Relaxed structures: W2MoN3

In W2MoN3, one W atom in 8 was replaced by Ti, Sb or Ta. All runs used one cell of 24 atoms, in which the atoms and the lattice relaxed.

W2MoN3 (P-6m2), relaxed in r2SCAN (VASP):
{"group": "P-6m2", "cell": {"a": 2.863, "c": 8.655}, "sites": [["Mo", "1a", 0, 0, 0], ["N", "1f", "2/3", "1/3", 0.5], ["N", "2i", "2/3", "1/3", 0.1762], ["W", "2g", 0, 0, 0.3336]]}

Ti substituting for W in W2MoN3 (P-6m2), 1 in 8, relaxed in r2SCAN (VASP):
{"group": "P3m1", "cell": {"a": 5.724, "c": 8.613}, "sites": [["Mo", "1a", 0, 0, 0.0034], ["Mo", "3d", 0.0242, 0.5121, 0.001], ["N", "1b", "1/3", "2/3", 0.1832], ["N", "1b", "1/3", "2/3", 0.4986], ["N", "1b", "1/3", "2/3", 0.8188], ["N", "3d", 0.3316, 0.1658, 0.4997], ["N", "3d", 0.3344, 0.1672, 0.1748], ["N", "3d", 0.3349, 0.1675, 0.8244], ["Ti", "1a", 0, 0, 0.3322], ["W", "1a", 0, 0, 0.666], ["W", "3d", 0.5003, 0.0005, 0.665], ["W", "3d", 0.5006, 0.0013, 0.3344]]}

Ti substituting for W in W2MoN3 (P-6m2), 1 in 8, relaxed in PBEsol (VASP):
{"group": "P3m1", "cell": {"a": 5.694, "c": 8.542}, "sites": [["Mo", "1a", 0, 0, 0.0031], ["Mo", "3d", 0.0179, 0.509, 0.0008], ["N", "1b", "1/3", "2/3", 0.1803], ["N", "1b", "1/3", "2/3", 0.4983], ["N", "1b", "1/3", "2/3", 0.8217], ["N", "3d", 0.3316, 0.1658, 0.4991], ["N", "3d", 0.3341, 0.1671, 0.1726], ["N", "3d", 0.3349, 0.1675, 0.8275], ["Ti", "1a", 0, 0, 0.3323], ["W", "1a", 0, 0, 0.6661], ["W", "3d", 0.5, 0.0001, 0.6658], ["W", "3d", 0.5006, 0.0012, 0.3336]]}

Sb substituting for W in W2MoN3 (P-6m2), 1 in 8, relaxed in r2SCAN (VASP):
24
Lattice="5.7834 -0.031 -0.1132 -2.9181 4.9616 -0.311 -0.1736 -0.6497 9.3986" pbc="T T T"
N 2.848 3.573 0.794
N 1.404 1.182 0.913
N -0.005 3.71 0.928
N 4.319 1.231 1.068
W 1.949 2.313 2.427
Sb 0.593 -0.195 3.114
W 0.26 3.959 3.087
W 4.23 1.605 3.315
N 2.609 2.568 4.803
N -0.281 2.656 4.874
N 4.058 0.133 4.991
N 1.119 0.134 5.164
W 2.597 4.334 6.019
W -0.305 4.385 6.073
W 1.174 1.886 6.186
W 4.051 1.889 6.179
N 2.637 2.796 7.487
N -0.25 2.839 7.578
N 1.192 0.342 7.707
N 4.096 0.342 7.701
Mo 1.206 2.102 8.994
Mo 2.699 -0.373 9.224
Mo -1.648 2.124 9.159
Mo -0.249 -0.364 9.279

Sb substituting for W in W2MoN3 (P-6m2), 1 in 8, relaxed in PBEsol (VASP):
24
Lattice="5.7508 -0.026 -0.1015 -2.898 4.9378 -0.2992 -0.1559 -0.6203 9.307" pbc="T T T"
N 2.819 3.539 0.807
N 1.388 1.162 0.925
N -0.011 3.68 0.95
N 4.294 1.217 1.087
W 1.949 2.329 2.414
Sb 0.573 -0.156 3.069
W 0.231 3.961 3.082
W 4.227 1.623 3.297
N 2.612 2.585 4.737
N -0.25 2.669 4.815
N 4.062 0.164 4.937
N 1.143 0.164 5.103
W 2.605 4.341 5.973
W -0.276 4.389 6.026
W 1.19 1.902 6.131
W 4.048 1.908 6.129
N 2.642 2.807 7.435
N -0.231 2.845 7.516
N 1.204 0.358 7.647
N 4.093 0.364 7.642
Mo 1.209 2.105 8.92
Mo 2.693 -0.351 9.149
Mo -1.626 2.129 9.075
Mo -0.235 -0.35 9.193

Ta substituting for W in W2MoN3 (P-6m2), 1 in 8, relaxed in r2SCAN (VASP):
{"group": "P3m1", "cell": {"a": 5.742, "c": 8.675}, "sites": [["Mo", "1a", 0, 0, 0.9975], ["Mo", "3d", 0.0278, 0.5139, 0.001], ["N", "1b", "1/3", "2/3", 0.1828], ["N", "1b", "1/3", "2/3", 0.5003], ["N", "1b", "1/3", "2/3", 0.8181], ["N", "3d", 0.3329, 0.1664, 0.5005], ["N", "3d", 0.3351, 0.1676, 0.8227], ["N", "3d", 0.3364, 0.1682, 0.1755], ["Ta", "1a", 0, 0, 0.3319], ["W", "1a", 0, 0, 0.6678], ["W", "3d", 0.0008, 0.5004, 0.6657], ["W", "3d", 0.5006, 0.0011, 0.3351]]}

Ta substituting for W in W2MoN3 (P-6m2), 1 in 8, relaxed in PBEsol (VASP):
{"group": "P3m1", "cell": {"a": 5.711, "c": 8.6}, "sites": [["Mo", "1a", 0, 0, 0.9982], ["Mo", "3d", 0.0211, 0.5106, 0.0004], ["N", "1b", "1/3", "2/3", 0.1797], ["N", "1b", "1/3", "2/3", 0.5003], ["N", "1b", "1/3", "2/3", 0.821], ["N", "3d", 0.3333, 0.1666, 0.5005], ["N", "3d", 0.3354, 0.1677, 0.8264], ["N", "3d", 0.3368, 0.1684, 0.1724], ["Ta", "1a", 0, 0, 0.3317], ["W", "1a", 0, 0, 0.6683], ["W", "3d", 0.0009, 0.5004, 0.6665], ["W", "3d", 0.5004, 0.0009, 0.3341]]}
